Relaxed structures: Hf2NbAl

One point defect at a time was put into Hf2NbAl: Al vacancy; Nb vacancy; Hf vacancy. The perfect cell has 32 atoms. Its lattice was held, and the atoms relaxed.

Hf2NbAl (P4/mmm), relaxed in r2SCAN:
{"group": "P4/mmm", "cell": {"a": 4.427, "c": 3.932}, "sites": [["Al", "1c", 0.5, 0.5, 0], ["Hf", "2e", 0, 0.5, 0.5], ["Nb", "1a", 0, 0, 0]]}

A neutral Al vacancy in Hf2NbAl (P4/mmm), 32-atom cell, relaxed in r2SCAN:
{"group": "I4/mmm", "cell": {"a": 8.854, "c": 15.73}, "sites": [["Al", "2a", 0, 0, 0], ["Al", "4c", 0, 0.5, 0], ["Al", "4d", 0, 0.5, 0.25], ["Al", "4e", 0, 0, 0.2546], ["Hf", "16n", 0, 0.2486, 0.1267], ["Hf", "16n", 0, 0.2498, 0.3776], ["Nb", "8f", 0.25, 0.25, 0.25], ["Nb", "8h", 0.2367, 0.2367, 0]]}

A neutral Al vacancy in Hf2NbAl (P4/mmm), 32-atom cell, relaxed in PBEsol:
{"group": "I4/mmm", "cell": {"a": 8.793, "c": 15.544}, "sites": [["Al", "2a", 0, 0, 0], ["Al", "4c", 0, 0.5, 0], ["Al", "4d", 0, 0.5, 0.25], ["Al", "4e", 0, 0, 0.2543], ["Hf", "16n", 0, 0.2485, 0.1269], ["Hf", "16n", 0, 0.2489, 0.3781], ["Nb", "8f", 0.25, 0.25, 0.25], ["Nb", "8h", 0.2375, 0.2375, 0]]}

A neutral Nb vacancy in Hf2NbAl (P4/mmm), 32-atom cell, relaxed in r2SCAN:
{"group": "I4/mmm", "cell": {"a": 8.854, "c": 15.73}, "sites": [["Al", "8f", 0.25, 0.25, 0.25], ["Al", "8h", 0.2428, 0.2428, 0.5], ["Hf", "16n", 0, 0.2452, 0.1227], ["Hf", "16n", 0, 0.2526, 0.3748], ["Nb", "2b", 0, 0, 0.5], ["Nb", "4c", 0, 0.5, 0], ["Nb", "4d", 0, 0.5, 0.25], ["Nb", "4e", 0, 0, 0.2527]]}

A neutral Nb vacancy in Hf2NbAl (P4/mmm), 32-atom cell, relaxed in PBEsol:
{"group": "I4/mmm", "cell": {"a": 8.793, "c": 15.544}, "sites": [["Al", "8f", 0.25, 0.25, 0.25], ["Al", "8h", 0.2429, 0.2429, 0.5], ["Hf", "16n", 0, 0.2449, 0.1228], ["Hf", "16n", 0, 0.2526, 0.3743], ["Nb", "2b", 0, 0, 0.5], ["Nb", "4c", 0, 0.5, 0], ["Nb", "4d", 0, 0.5, 0.25], ["Nb", "4e", 0, 0, 0.2529]]}

A neutral Hf vacancy in Hf2NbAl (P4/mmm), 32-atom cell, relaxed in r2SCAN:
{"group": "Immm", "cell": {"a": 8.854, "b": 8.854, "c": 15.73}, "sites": [["Al", "8l", 0, 0.2502, 0.1269], ["Al", "8l", 0, 0.2544, 0.3773], ["Hf", "2b", 0, 0.5, 0.5], ["Hf", "2c", 0, 0, 0.5], ["Hf", "2d", 0, 0.5, 0], ["Hf", "4i", 0, 0, 0.2573], ["Hf", "4j", 0, 0.5, 0.2531], ["Hf", "8k", 0.25, 0.25, 0.25], ["Hf", "8n", 0.2407, 0.243, 0], ["Nb", "8m", 0.2264, 0, 0.1251], ["Nb", "8m", 0.2494, 0.5, 0.1235]]}

A neutral Hf vacancy in Hf2NbAl (P4/mmm), 32-atom cell, relaxed in PBEsol:
{"group": "Immm", "cell": {"a": 8.793, "b": 8.793, "c": 15.544}, "sites": [["Al", "8l", 0, 0.249, 0.126], ["Al", "8l", 0, 0.2545, 0.377], ["Hf", "2b", 0, 0.5, 0.5], ["Hf", "2c", 0, 0, 0.5], ["Hf", "2d", 0, 0.5, 0], ["Hf", "4i", 0, 0, 0.2568], ["Hf", "4j", 0, 0.5, 0.2525], ["Hf", "8k", 0.25, 0.25, 0.25], ["Hf", "8n", 0.2423, 0.2439, 0], ["Nb", "8m", 0.2277, 0, 0.1248], ["Nb", "8m", 0.25, 0.5, 0.1234]]}
